Relaxed structures: W3MoS7Te

In W3MoS7Te, every Mo atom was replaced by Ti, Zr, Hf or Re. Each began in the structure of W3MoS7Te, and the atoms and the lattice relaxed within its symmetry.

W3TiS7Te (P3m1), relaxed in rev-vdW-DF2 (VASP):
{"group": "P3m1", "cell": {"a": 3.248, "c": 24.934}, "sites": [["S", "1b", "1/3", "2/3", 0.301], ["S", "1b", "1/3", "2/3", 0.8161], ["S", "1b", "1/3", "2/3", 0.9404], ["S", "1c", "2/3", "1/3", 0.0602], ["S", "1c", "2/3", "1/3", 0.1825], ["S", "1c", "2/3", "1/3", 0.5702], ["S", "1c", "2/3", "1/3", 0.6947], ["Te", "1b", "1/3", "2/3", 0.4407], ["Ti", "1b", "1/3", "2/3", 0.1215], ["W", "1b", "1/3", "2/3", 0.6324], ["W", "1c", "2/3", "1/3", 0.3618], ["W", "1c", "2/3", "1/3", 0.8783]]}

W3ZrS7Te (P3m1), relaxed in rev-vdW-DF2 (VASP):
{"group": "P3m1", "cell": {"a": 3.302, "c": 25.076}, "sites": [["S", "1b", "1/3", "2/3", 0.3053], ["S", "1b", "1/3", "2/3", 0.8142], ["S", "1b", "1/3", "2/3", 0.9364], ["S", "1c", "2/3", "1/3", 0.0556], ["S", "1c", "2/3", "1/3", 0.1872], ["S", "1c", "2/3", "1/3", 0.5712], ["S", "1c", "2/3", "1/3", 0.6935], ["Te", "1b", "1/3", "2/3", 0.4425], ["W", "1b", "1/3", "2/3", 0.6323], ["W", "1c", "2/3", "1/3", 0.365], ["W", "1c", "2/3", "1/3", 0.8753], ["Zr", "1b", "1/3", "2/3", 0.1215]]}

W3ReS7Te (P3m1), unstable to distortion according to a learned potential, relaxed in r2SCAN+D3(BJ) (VASP):
{"group": "P3m1", "cell": {"a": 3.234, "c": 24.954}, "sites": [["Re", "1b", "1/3", "2/3", 0.1214], ["S", "1b", "1/3", "2/3", 0.3011], ["S", "1b", "1/3", "2/3", 0.817], ["S", "1b", "1/3", "2/3", 0.9404], ["S", "1c", "2/3", "1/3", 0.0623], ["S", "1c", "2/3", "1/3", 0.1805], ["S", "1c", "2/3", "1/3", 0.5708], ["S", "1c", "2/3", "1/3", 0.694], ["Te", "1b", "1/3", "2/3", 0.4397], ["W", "1b", "1/3", "2/3", 0.6324], ["W", "1c", "2/3", "1/3", 0.3617], ["W", "1c", "2/3", "1/3", 0.8787]]}

W3ReS7Te (P3m1), unstable to distortion according to a learned potential, relaxed in rev-vdW-DF2 (VASP):
{"group": "P3m1", "cell": {"a": 3.23, "c": 24.941}, "sites": [["Re", "1b", "1/3", "2/3", 0.1214], ["S", "1b", "1/3", "2/3", 0.3002], ["S", "1b", "1/3", "2/3", 0.8164], ["S", "1b", "1/3", "2/3", 0.9413], ["S", "1c", "2/3", "1/3", 0.061], ["S", "1c", "2/3", "1/3", 0.1818], ["S", "1c", "2/3", "1/3", 0.5699], ["S", "1c", "2/3", "1/3", 0.6947], ["Te", "1b", "1/3", "2/3", 0.4407], ["W", "1b", "1/3", "2/3", 0.6323], ["W", "1c", "2/3", "1/3", 0.3616], ["W", "1c", "2/3", "1/3", 0.8788]]}
